Relaxed structures: MnN2Cl2

One point defect at a time was put into MnN2Cl2: N vacancy; Cl-on-N antisite; Mn vacancy. The perfect cell has 35 atoms. Its lattice was held, and the atoms relaxed.

MnN2Cl2 (C2/m), spin-polarized, not the ground state, relaxed in r2SCAN+rVV10:
{"group": "C2/m", "cell": {"a": 6.378, "b": 3.663, "c": 9.235, "beta": 97.08}, "sites": [["Cl", "4i", 0.14, 0.5, 0.8487], ["Mn", "2a", 0, 0, 0], ["N", "4i", 0.0511, 0, 0.4566]]}

MnN2Cl2 (C2/m), spin-polarized, not the ground state, relaxed in rVV10:
{"group": "C2/m", "cell": {"a": 6.422, "b": 3.703, "c": 9.117, "beta": 98.24}, "sites": [["Cl", "4i", 0.1353, 0.5, 0.845], ["Mn", "2a", 0, 0, 0], ["N", "4i", 0.0537, 0, 0.4578]]}

A neutral Cl-on-N antisite in MnN2Cl2 (C2/m), 35-atom cell, spin-polarized, not the ground state, relaxed in r2SCAN+rVV10:
35
Lattice="3.1868 9.1578 -0.1192 -6.3736 7.3263 0.2383 -3.9825 -1.8316 9.3203" pbc="T T T"
Mn -0.02 3.666 0.007
Mn -3.208 5.493 0.126
Cl -1.046 1.829 1.41
Cl -1.031 5.498 1.425
Cl -1.036 9.156 1.402
Cl -1.036 12.819 1.422
Cl -4.232 7.331 1.548
Cl -4.21 10.986 1.541
Cl -4.224 14.654 1.524
N -0.06 7.301 4.149
N -3.239 1.798 4.266
N -3.129 5.442 4.271
N -3.103 9.203 4.272
N -3.222 12.878 4.32
N -6.395 10.928 4.411
Cl -6.246 7.332 4.475
N -0.72 3.624 5.015
N -0.74 7.307 5.006
N -3.901 1.926 5.127
N -3.776 5.335 5.146
N -3.762 9.339 5.135
N -3.97 12.84 5.117
N -7.44 7.307 5.546
Cl -3.006 0.004 7.901
Cl -2.984 3.655 7.898
Cl -3 7.325 7.869
Cl -6.174 1.844 8.017
Cl -6.182 5.487 8.01
Cl -6.173 9.162 7.999
Cl -6.171 12.822 8.009
Mn -0.829 7.326 9.175
Mn -4.006 5.493 9.304
Mn -4.006 9.159 9.302
Mn -7.192 7.329 9.416
Mn -7.187 10.988 9.431
